Computed properties of CdHgCl2Br2 (P21/m)

The starting structure is that of CdCl2 (R-3m), with 1/2 of the Cd replaced by Hg and 1/2 of the Cl replaced by Br in one ordered arrangement.

How was it computed?
Structure relaxed by PBE+D3(BJ) in the program GPAW. Also run on that structure: the hybrid HSE06@PBE (GPAW). Relaxed separately: the machine-learned potential PET-OMat-S+D3(BJ).

Computing times, on virtual CPUs of a shared server
Method | k-points | One run
PBE+D3(BJ) (GPAW) | 4×7×2 | 5 min on 8 CPUs
HSE06@PBE (GPAW) | 2×4×1 | 2.3 min on 4 CPUs
PET-OMat-S+D3(BJ) | n/a | under 1 s on 1 CPU
One run is the wall time to compute the 12-atom cell from scratch, at fixed geometry with those k-points, plus any analysis of its bands, orbitals and charges, which differs between methods.

The HSE06@PBE k-mesh misses a band edge, which was reached by a step of 0.11 eV along the PBE+D3(BJ) bands. Spin-orbit coupling is left out of the properties listed below, though the crystal holds Hg. The formation energy's elemental references include the Br2 molecule.

Where are the atoms?
The crystal is monoclinic (P21/m). Its primitive cell in POSCAR format:
CdHgCl2Br2
1.0
0 -1.1627 6.7414
3.9698 0 0
0 12.4281 0.0339
Cl Br Cd Hg
4 4 2 2
Direct
0.8814 0.75 0.3851
0.1186 0.25 0.6149
0.3819 0.75 0.8793
0.6181 0.25 0.1207
0.12 0.75 0.1339
0.88 0.25 0.8661
0.6212 0.75 0.6281
0.3788 0.25 0.3719
0.7529 0.25 0.4991
0.2471 0.75 0.5009
0.7489 0.75 0.0002
0.2511 0.25 0.9998

What does the calculation predict?
Band gap (eV): PBE+D3(BJ) gives 2.12, HSE06@PBE gives 3.15
Formation energy (eV/atom): PBE+D3(BJ) gives −0.922, PET-OMat-S+D3(BJ) gives −0.990
Volume per atom (Å³): PBE+D3(BJ) gives 27.73, PET-OMat-S+D3(BJ) gives 27.95
Bulk modulus (GPa): PET-OMat-S+D3(BJ) gives 18

In PBE+D3(BJ) the gap is indirect; the valence edge is mainly Br p.

What is known of its stability?
At 0 K, PET-OMat-S+D3(BJ) finds no imaginary vibration in a supercell of 48 atoms.